Relaxed structures: Ti8Si7Ge

In Ti8Si7Ge, one Si atom in 14 (site 3 of 4) was replaced by Ga or As. All runs used one cell of 32 atoms, in which the atoms and the lattice relaxed.

Ga substituting for Si (site 3 of 4) in Ti8Si7Ge (C2/m), 1 in 14, relaxed in PBEsol (VASP):
32
Lattice="0 -7.2695 0 0.0005 3.6348 -7.6156 8.2952 0 0.0044" pbc="T T T"
Ti 0.22 -3.635 -7.607
Ti 4.35 -3.635 -7.605
Ti 6.433 -1.804 -7.581
Ti 6.433 1.804 -7.581
Ga 2.285 -3.635 -5.698
Si 6.432 -3.635 -5.72
Si 0.222 -1.808 -5.712
Si 4.347 -1.808 -5.709
Si 2.285 0 -5.721
Si 6.432 0 -5.697
Si 0.222 1.808 -5.712
Si 4.347 1.808 -5.709
Ti 6.432 -5.426 -3.836
Ti 0.211 -3.635 -3.816
Ti 4.357 -3.635 -3.813
Ti 2.284 -1.755 -3.794
Ti 6.432 -1.844 -3.836
Ti 0.199 0 -3.809
Ti 4.37 0 -3.807
Ti 2.284 1.755 -3.794
Si 0.203 -5.452 -1.904
Si 4.366 -5.452 -1.901
Ge 2.284 -3.635 -1.925
Si 6.432 -3.635 -1.904
Si 0.203 -1.818 -1.904
Si 4.366 -1.817 -1.901
Si 2.285 0 -1.881
Ge 6.432 0 -1.896
Ti 2.284 -5.431 -0.011
Ti 0.194 -3.635 0
Ti 4.375 -3.635 0.003
Ti 2.284 -1.839 -0.011

As substituting for Si (site 3 of 4) in Ti8Si7Ge (C2/m), 1 in 14, relaxed in PBEsol (VASP):
32
Lattice="0 -7.1919 0 -0.264 3.5959 -7.4934 8.6417 0 0.312" pbc="T T T"
Ti -0.07 -3.591 -7.475
Ti 4.276 -3.591 -7.283
Ti 2.077 -1.813 -7.346
Ti 4.251 0.005 -7.282
Ti 2.077 1.823 -7.346
Si -0.17 -1.767 -5.641
Si -0.17 1.776 -5.641
As 2.19 -3.591 -5.507
Si 2.128 0.005 -5.544
Si 6.486 -3.591 -5.379
Si 4.522 -1.772 -5.404
Si 6.497 0.005 -5.356
Si 4.522 1.782 -5.404
Ti 0.049 -3.591 -3.763
Ti 0.087 0.005 -3.751
Ti 2.258 -1.767 -3.707
Ti 2.258 1.777 -3.707
Ti 4.417 -3.591 -3.57
Ti 4.386 0.005 -3.555
Ti 6.548 -5.375 -3.466
Ti 6.548 -1.807 -3.466
Si 0.187 -5.392 -1.877
Si 0.187 -1.79 -1.877
Ge 2.31 -3.591 -1.785
Si 2.294 0.005 -1.773
Si 4.424 -5.392 -1.674
Si 4.424 -1.79 -1.674
Si 6.59 -3.591 -1.626
Ge 6.636 0.005 -1.616
Ti 0.201 -3.591 -0.008
Ti 6.697 -5.361 0.223
Ti 6.697 -1.821 0.223
